Relaxed structures: NbRh2Cu

In NbRh2Cu, one Cu atom in 8 was replaced by Li, Ni or Pd. All runs used one cell of 32 atoms, in which the atoms and the lattice relaxed.

NbRh2Cu (P4/mmm), relaxed in PBEsol:
{"group": "P4/mmm", "cell": {"a": 3.946, "c": 3.548}, "sites": [["Cu", "1c", 0.5, 0.5, 0], ["Nb", "1a", 0, 0, 0], ["Rh", "2e", 0, 0.5, 0.5]]}

NbRh2Cu (P4/mmm), relaxed in HSE06:
{"group": "P4/mmm", "cell": {"a": 3.989, "c": 3.498}, "sites": [["Cu", "1c", 0.5, 0.5, 0], ["Nb", "1a", 0, 0, 0], ["Rh", "2e", 0, 0.5, 0.5]]}

NbRh2Cu (P4/mmm), relaxed in HISS:
{"group": "P4/mmm", "cell": {"a": 3.99, "c": 3.468}, "sites": [["Cu", "1c", 0.5, 0.5, 0], ["Nb", "1a", 0, 0, 0], ["Rh", "2e", 0, 0.5, 0.5]]}

Li substituting for Cu in NbRh2Cu (P4/mmm), 1 in 8, relaxed in r2SCAN:
{"group": "I4/mmm", "cell": {"a": 7.984, "c": 14.095}, "sites": [["Cu", "2a", 0, 0, 0], ["Cu", "4c", 0, 0.5, 0], ["Cu", "4d", 0, 0.5, 0.25], ["Cu", "4e", 0, 0, 0.252], ["Li", "2b", 0, 0, 0.5], ["Nb", "8f", 0.25, 0.25, 0.25], ["Nb", "8h", 0.2482, 0.2482, 0], ["Rh", "16n", 0, 0.2494, 0.1255], ["Rh", "16n", 0, 0.2509, 0.3763]]}

Li substituting for Cu in NbRh2Cu (P4/mmm), 1 in 8, relaxed in PBEsol:
{"group": "I4/mmm", "cell": {"a": 7.918, "c": 14.103}, "sites": [["Cu", "2b", 0, 0, 0.5], ["Cu", "4c", 0, 0.5, 0], ["Cu", "4d", 0, 0.5, 0.25], ["Cu", "4e", 0, 0, 0.2481], ["Li", "2a", 0, 0, 0], ["Nb", "8f", 0.25, 0.25, 0.25], ["Nb", "8h", 0.2482, 0.2482, 0.5], ["Rh", "16n", 0, 0.2494, 0.3745], ["Rh", "16n", 0, 0.2508, 0.1237]]}

Li substituting for Cu in NbRh2Cu (P4/mmm), 1 in 8, relaxed in HSE06:
{"group": "I4/mmm", "cell": {"a": 8.005, "c": 13.893}, "sites": [["Cu", "2a", 0, 0, 0], ["Cu", "4c", 0, 0.5, 0], ["Cu", "4d", 0, 0.5, 0.25], ["Cu", "4e", 0, 0, 0.2519], ["Li", "2b", 0, 0, 0.5], ["Nb", "8f", 0.25, 0.25, 0.25], ["Nb", "8h", 0.2482, 0.2482, 0], ["Rh", "16n", 0, 0.2494, 0.1255], ["Rh", "16n", 0, 0.2504, 0.3768]]}

Li substituting for Cu in NbRh2Cu (P4/mmm), 1 in 8, relaxed in HISS:
{"group": "I4/mmm", "cell": {"a": 8.009, "c": 13.771}, "sites": [["Cu", "2a", 0, 0, 0], ["Cu", "4c", 0, 0.5, 0], ["Cu", "4d", 0, 0.5, 0.25], ["Cu", "4e", 0, 0, 0.252], ["Li", "2b", 0, 0, 0.5], ["Nb", "8f", 0.25, 0.25, 0.25], ["Nb", "8h", 0.2479, 0.2479, 0], ["Rh", "16n", 0, 0.2494, 0.1256], ["Rh", "16n", 0, 0.2503, 0.377]]}

Ni substituting for Cu in NbRh2Cu (P4/mmm), 1 in 8, relaxed in r2SCAN:
{"group": "I4/mmm", "cell": {"a": 7.915, "c": 14.294}, "sites": [["Cu", "2b", 0, 0, 0.5], ["Cu", "4c", 0, 0.5, 0], ["Cu", "4d", 0, 0.5, 0.25], ["Cu", "4e", 0, 0, 0.2516], ["Nb", "8f", 0.25, 0.25, 0.25], ["Nb", "8h", 0.246, 0.246, 0], ["Ni", "2a", 0, 0, 0], ["Rh", "16n", 0, 0.2486, 0.126], ["Rh", "16n", 0, 0.2504, 0.3757]]}

Ni substituting for Cu in NbRh2Cu (P4/mmm), 1 in 8, relaxed in PBEsol:
{"group": "I4/mmm", "cell": {"a": 7.853, "c": 14.294}, "sites": [["Cu", "2a", 0, 0, 0], ["Cu", "4c", 0, 0.5, 0], ["Cu", "4d", 0, 0.5, 0.25], ["Cu", "4e", 0, 0, 0.2485], ["Nb", "8f", 0.25, 0.25, 0.25], ["Nb", "8h", 0.2462, 0.2462, 0.5], ["Ni", "2b", 0, 0, 0.5], ["Rh", "16n", 0, 0.2487, 0.3741], ["Rh", "16n", 0, 0.2504, 0.1244]]}

Ni substituting for Cu in NbRh2Cu (P4/mmm), 1 in 8, relaxed in HSE06:
{"group": "I4/mmm", "cell": {"a": 7.934, "c": 14.095}, "sites": [["Cu", "2a", 0, 0, 0], ["Cu", "4c", 0, 0.5, 0], ["Cu", "4d", 0, 0.5, 0.25], ["Cu", "4e", 0, 0, 0.2481], ["Nb", "8f", 0.25, 0.25, 0.25], ["Nb", "8h", 0.2452, 0.2452, 0.5], ["Ni", "2b", 0, 0, 0.5], ["Rh", "16n", 0, 0.2483, 0.3739], ["Rh", "16n", 0, 0.2505, 0.1242]]}

Ni substituting for Cu in NbRh2Cu (P4/mmm), 1 in 8, relaxed in HISS:
{"group": "I4/mmm", "cell": {"a": 7.931, "c": 13.984}, "sites": [["Cu", "2b", 0, 0, 0.5], ["Cu", "4c", 0, 0.5, 0], ["Cu", "4d", 0, 0.5, 0.25], ["Cu", "4e", 0, 0, 0.252], ["Nb", "8f", 0.25, 0.25, 0.25], ["Nb", "8h", 0.245, 0.245, 0], ["Ni", "2a", 0, 0, 0], ["Rh", "16n", 0, 0.2482, 0.1262], ["Rh", "16n", 0, 0.2506, 0.3758]]}

Pd substituting for Cu in NbRh2Cu (P4/mmm), 1 in 8, relaxed in r2SCAN:
{"group": "I4/mmm", "cell": {"a": 7.939, "c": 14.34}, "sites": [["Cu", "2a", 0, 0, 0], ["Cu", "4c", 0, 0.5, 0], ["Cu", "4d", 0, 0.5, 0.25], ["Cu", "4e", 0, 0, 0.2486], ["Nb", "8f", 0.25, 0.25, 0.25], ["Nb", "8h", 0.2492, 0.2492, 0.5], ["Pd", "2b", 0, 0, 0.5], ["Rh", "16n", 0, 0.2501, 0.1243], ["Rh", "16n", 0, 0.2518, 0.372]]}

Pd substituting for Cu in NbRh2Cu (P4/mmm), 1 in 8, relaxed in PBEsol:
{"group": "I4/mmm", "cell": {"a": 7.876, "c": 14.34}, "sites": [["Cu", "2a", 0, 0, 0], ["Cu", "4c", 0, 0.5, 0], ["Cu", "4d", 0, 0.5, 0.25], ["Cu", "4e", 0, 0, 0.2488], ["Nb", "8f", 0.25, 0.25, 0.25], ["Nb", "8h", 0.2493, 0.2493, 0.5], ["Pd", "2b", 0, 0, 0.5], ["Rh", "16n", 0, 0.25, 0.1244], ["Rh", "16n", 0, 0.2517, 0.3722]]}

Pd substituting for Cu in NbRh2Cu (P4/mmm), 1 in 8, relaxed in HSE06:
{"group": "I4/mmm", "cell": {"a": 7.956, "c": 14.146}, "sites": [["Cu", "2a", 0, 0, 0], ["Cu", "4c", 0, 0.5, 0], ["Cu", "4d", 0, 0.5, 0.25], ["Cu", "4e", 0, 0, 0.2482], ["Nb", "8f", 0.25, 0.25, 0.25], ["Nb", "8h", 0.2484, 0.2484, 0.5], ["Pd", "2b", 0, 0, 0.5], ["Rh", "16n", 0, 0.2503, 0.1242], ["Rh", "16n", 0, 0.2513, 0.3717]]}

Pd substituting for Cu in NbRh2Cu (P4/mmm), 1 in 8, relaxed in HISS:
{"group": "I4/mmm", "cell": {"a": 7.955, "c": 14.036}, "sites": [["Cu", "2b", 0, 0, 0.5], ["Cu", "4c", 0, 0.5, 0], ["Cu", "4d", 0, 0.5, 0.25], ["Cu", "4e", 0, 0, 0.2519], ["Nb", "8f", 0.25, 0.25, 0.25], ["Nb", "8h", 0.2483, 0.2483, 0], ["Pd", "2a", 0, 0, 0], ["Rh", "16n", 0, 0.2504, 0.3759], ["Rh", "16n", 0, 0.2512, 0.1285]]}
